Relaxed structures: Mg3CdZn2O6

One point defect at a time was put into Mg3CdZn2O6: Cd-on-Mg antisite (site 1 of 3); Zn vacancy (site 2 of 2); H interstitial. The perfect cell has 36 atoms. Its lattice was held, and the atoms relaxed.

Mg3CdZn2O6 (P3m1), relaxed in PBE (VASP):
{"group": "P3m1", "cell": {"a": 3.343, "c": 16.112}, "sites": [["Cd", "1c", "2/3", "1/3", 0.6627], ["Mg", "1b", "1/3", "2/3", 0.1683], ["Mg", "1c", "2/3", "1/3", 0.0088], ["Mg", "1c", "2/3", "1/3", 0.3274], ["O", "1b", "1/3", "2/3", 0.0449], ["O", "1b", "1/3", "2/3", 0.3607], ["O", "1b", "1/3", "2/3", 0.7233], ["O", "1c", "2/3", "1/3", 0.2039], ["O", "1c", "2/3", "1/3", 0.5222], ["O", "1c", "2/3", "1/3", 0.8849], ["Zn", "1b", "1/3", "2/3", 0.4852], ["Zn", "1b", "1/3", "2/3", 0.8469]]}

A neutral Cd-on-Mg antisite (site 1 of 3) in Mg3CdZn2O6 (P3m1), 36-atom cell, relaxed in PBE (VASP):
{"group": "P31m", "cell": {"a": 5.791, "c": 16.112}, "sites": [["Cd", "1a", 0, 0, 0.3334], ["Cd", "1a", 0, 0, 0.9896], ["Cd", "2b", "1/3", "2/3", 0.3419], ["Mg", "1a", 0, 0, 0.6733], ["Mg", "2b", "1/3", "2/3", 0.6692], ["Mg", "2b", "1/3", "2/3", 0.9921], ["Mg", "3c", 0, 0.3386, 0.8284], ["O", "1a", 0, 0, 0.1279], ["O", "1a", 0, 0, 0.4747], ["O", "1a", 0, 0, 0.7967], ["O", "2b", "1/3", "2/3", 0.1161], ["O", "2b", "1/3", "2/3", 0.4806], ["O", "2b", "1/3", "2/3", 0.7914], ["O", "3c", 0, 0.3306, 0.6382], ["O", "3c", 0, 0.3406, 0.2795], ["O", "3c", 0, 0.3649, 0.9507], ["Zn", "3c", 0, 0.329, 0.5145], ["Zn", "3c", 0, 0.3395, 0.1567]]}

A neutral Zn vacancy (site 2 of 2) in Mg3CdZn2O6 (P3m1), 36-atom cell, spin-polarized, relaxed in PBE (VASP):
{"group": "P31m", "cell": {"a": 5.791, "c": 16.112}, "sites": [["Cd", "3c", 0, 0.6657, 0.3381], ["Mg", "1a", 0, 0, 0.8239], ["Mg", "2b", "1/3", "2/3", 0.8338], ["Mg", "3c", 0, 0.6655, 0.675], ["Mg", "3c", 0, 0.6699, 0.9879], ["O", "1a", 0, 0, 0.2761], ["O", "1a", 0, 0, 0.6648], ["O", "1a", 0, 0, 0.9517], ["O", "2b", "1/3", "2/3", 0.273], ["O", "2b", "1/3", "2/3", 0.64], ["O", "2b", "1/3", "2/3", 0.9575], ["O", "3c", 0, 0.6074, 0.4703], ["O", "3c", 0, 0.6578, 0.7998], ["O", "3c", 0, 0.6688, 0.1137], ["Zn", "1a", 0, 0, 0.1523], ["Zn", "2b", "1/3", "2/3", 0.1503], ["Zn", "2b", "1/3", "2/3", 0.5173]]}

A neutral H interstitial in Mg3CdZn2O6 (P3m1), 36-atom cell, spin-polarized, relaxed in PBE (VASP):
37
Lattice="0 5.7906 0 -5.0148 -2.8953 0 0 0 16.1124" pbc="T T T"
O -1.738 -0.986 1.83
O -3.371 1.908 1.829
O -0.047 1.871 1.841
Zn -0.048 3.799 2.24
Zn -1.734 0.935 2.479
Zn -3.374 3.829 2.475
H -0.007 5.164 4.124
O -0.04 4.186 4.292
O -3.479 -2.002 4.484
O -1.627 0.909 4.486
Cd -0.039 2.019 5.512
Cd -1.863 -1.009 5.59
Cd -3.23 1.885 5.614
O -1.72 -0.964 7.818
O -3.389 1.932 7.834
O -0.047 1.934 7.775
Zn -3.402 -1.922 8.391
Zn -1.704 0.968 8.392
Zn -0.05 3.853 8.376
O -3.394 -1.938 10.403
O -1.714 0.955 10.403
O -0.049 3.847 10.389
Mg -1.715 -0.978 10.894
Mg -3.394 1.917 10.89
Mg -0.047 1.925 10.904
O -1.714 -0.986 12.887
O -3.395 1.91 12.884
O -0.047 1.918 12.892
Mg -3.39 -1.949 13.408
Mg -1.72 0.947 13.407
Mg -0.047 3.843 13.434
O -3.391 -1.955 15.392
O -1.718 0.941 15.392
O -0.047 3.834 15.435
Mg -1.735 -0.98 15.942
Mg -3.374 1.915 15.942
Mg -0.047 1.884 15.944
